Relaxed structures: NbW2ReSe8

Shear strain was applied to NbW2ReSe8 between [11-20] and [1-100]. The strain is the decrease of the right angle between them, in hundredths of a radian. Only the atoms relaxed in the strained cells.

NbW2ReSe8 (P3m1), +1.5% shear strain between [11-20] and [1-100], spin-polarized, relaxed in PBE+D3(BJ) (VASP):
12
Lattice="1.6852 2.8939 0 1.642 -2.8689 0 0 0 -25.0811" pbc="T T T"
Se 1.661 0.973 -23.563
W 3.324 0.025 -21.892
Se 1.661 0.973 -20.224
Se 0.013 0.001 -17.243
Re 1.673 0.974 -15.632
Se 0.013 0.001 -13.993
Se 1.661 0.973 -11.205
Nb 3.326 0.025 -9.487
Se 1.661 0.973 -7.775
Se 0.007 -0.001 -4.827
W 1.672 0.973 -3.156
Se 0.007 -0.001 -1.489

NbW2ReSe8 (P3m1), +3% shear strain between [11-20] and [1-100], spin-polarized, relaxed in PBE+D3(BJ) (VASP):
12
Lattice="1.7068 2.9064 0 1.6204 -2.8565 0 0 0 -25.0811" pbc="T T T"
Se 1.66 0.986 -23.564
W 3.321 0.05 -21.892
Se 1.659 0.986 -20.225
Se 0.026 0 -17.242
Re 1.683 0.986 -15.631
Se 0.025 0 -13.993
Se 1.657 0.987 -11.204
Nb 3.322 0.051 -9.487
Se 1.657 0.987 -7.775
Se 0.015 -0.002 -4.828
W 1.681 0.984 -3.157
Se 0.016 -0.002 -1.49

NbW2ReSe8 (P3m1), +4.5% shear strain between [11-20] and [1-100], spin-polarized, relaxed in PBE+D3(BJ) (VASP):
12
Lattice="1.7284 2.9188 0 1.5988 -2.844 0 0 0 -25.0811" pbc="T T T"
Se 1.658 0.999 -23.564
W 3.318 0.075 -21.893
Se 1.658 0.999 -20.226
Se 0.037 -0.001 -17.244
Re 1.692 0.997 -15.632
Se 0.036 -0.001 -13.995
Se 1.656 1 -11.204
Nb 3.321 0.076 -9.486
Se 1.655 1 -7.774
Se 0.023 -0.002 -4.826
W 1.69 0.997 -3.156
Se 0.023 -0.002 -1.489
